Computed properties of HgSiF6 (P4/mmm)

HgSiF6 was built from CdGeF6 (P4/mmm; itself made from AlF3 by substitution) by replacing Cd by Hg, then replacing Ge by Si.

Method
Structure relaxed by r2SCAN+D3(BJ) in the program VASP. Relaxed separately: PBE+D3(BJ) (Quantum ESPRESSO).

Computing times, on virtual CPUs of a shared server
Method | k-points | One run
r2SCAN+D3(BJ) (VASP) | 10×10×5 | not given
PBE+D3(BJ) (Quantum ESPRESSO) | 10×10×5 | 1.7 min on 6 CPUs
One run is the wall time to compute the 8-atom cell from scratch, at fixed geometry with those k-points, plus any analysis of its bands, orbitals and charges, which differs between methods.

A machine-learned potential finds that this structure, once disturbed, distorts and gains at least 370 meV per atom. The density of states is a broadened average over interpolated bands, and can be 20% or more from the value at the Fermi level itself.

Properties
Formation energy (eV/atom): r2SCAN+D3(BJ) gives −2.207, PBE+D3(BJ) gives −2.043
Volume per atom (Å³): r2SCAN+D3(BJ) gives 18.10, PBE+D3(BJ) gives 18.94
Density of states at E_F (states/eV per atom): r2SCAN+D3(BJ) gives 0.08, PBE+D3(BJ) gives 0.09

It has no band gap in r2SCAN+D3(BJ), and the states at the Fermi level are mainly F p and Hg d.

Structure
The crystal is tetragonal (P4/mmm). Its primitive cell in extended XYZ format, in Å:
8
Lattice="4.0576 0 0 0 4.0576 0 0 0 8.793" pbc="T T T"
F 0 2.029 0
F 2.029 0 0
F 0 0 2.825
F 0 2.029 4.396
F 2.029 0 4.396
F 0 0 5.968
Si 0 0 4.396
Hg 0 0 0